Relaxed structures: GaB2P3

In GaB2P3, every P atom was replaced by As or Sb. Each began in the structure of GaB2P3, and the atoms and the lattice relaxed within its symmetry.

GaB2P3 (Imm2), relaxed in HSE06 (VASP):
{"group": "Imm2", "cell": {"a": 3.376, "b": 10.217, "c": 4.889}, "sites": [["B", "4d", 0, 0.3285, 0.9981], ["Ga", "2a", 0, 0, 0.9973], ["P", "2b", 0, 0.5, 0.8093], ["P", "4d", 0, 0.1861, 0.7236]]}

GaB2P3 (Imm2), relaxed in r2SCAN (VASP):
{"group": "Imm2", "cell": {"a": 3.386, "b": 10.235, "c": 4.893}, "sites": [["B", "4d", 0, 0.3286, 0.9979], ["Ga", "2a", 0, 0, 0.9976], ["P", "2b", 0, 0.5, 0.8076], ["P", "4d", 0, 0.1855, 0.7245]]}

GaB2As3 (Imm2), relaxed in HSE06 (VASP):
{"group": "Imm2", "cell": {"a": 3.55, "b": 10.725, "c": 5.122}, "sites": [["As", "2b", 0, 0.5, 0.8048], ["As", "4d", 0, 0.1845, 0.7254], ["B", "4d", 0, 0.3288, 0.9981], ["Ga", "2a", 0, 0, 0.9982]]}

GaB2Sb3 (Imm2), relaxed in HSE06 (VASP):
{"group": "Imm2", "cell": {"a": 3.874, "b": 11.708, "c": 5.571}, "sites": [["B", "4d", 0, 0.329, 0.001], ["Ga", "2a", 0, 0, 0.0027], ["Sb", "2b", 0, 0.5, 0.2005], ["Sb", "4d", 0, 0.183, 0.2724]]}

GaB2Sb3 (Imm2), relaxed in PBEsol (VASP):
{"group": "Imm2", "cell": {"a": 3.87, "b": 11.695, "c": 5.565}, "sites": [["B", "4d", 0, 0.3291, 0.9993], ["Ga", "2a", 0, 0, 0.9967], ["Sb", "2b", 0, 0.5, 0.7993], ["Sb", "4d", 0, 0.183, 0.7277]]}

GaB2Sb3 (Imm2), relaxed in r2SCAN (VASP):
{"group": "Imm2", "cell": {"a": 3.895, "b": 11.754, "c": 5.587}, "sites": [["B", "4d", 0, 0.3292, 0.999], ["Ga", "2a", 0, 0, 0.9976], ["Sb", "2b", 0, 0.5, 0.7974], ["Sb", "4d", 0, 0.1823, 0.7285]]}

GaB2As3 (Imm2), held on the lattice of GaB2P3, relaxed in HSE06 (VASP):
{"group": "Imm2", "cell": {"a": 3.376, "b": 10.217, "c": 4.889}, "sites": [["As", "2b", 0, 0.5, 0.8072], ["As", "4d", 0, 0.1856, 0.7244], ["B", "4d", 0, 0.3286, 0.0002], ["Ga", "2a", 0, 0, 0.9938]]}

GaB2As3 (Imm2), held on the lattice of GaB2P3, relaxed in r2SCAN (VASP):
{"group": "Imm2", "cell": {"a": 3.385, "b": 10.235, "c": 4.894}, "sites": [["As", "2b", 0, 0.5, 0.8055], ["As", "4d", 0, 0.1851, 0.7251], ["B", "4d", 0, 0.3288, 0], ["Ga", "2a", 0, 0, 0.9942]]}
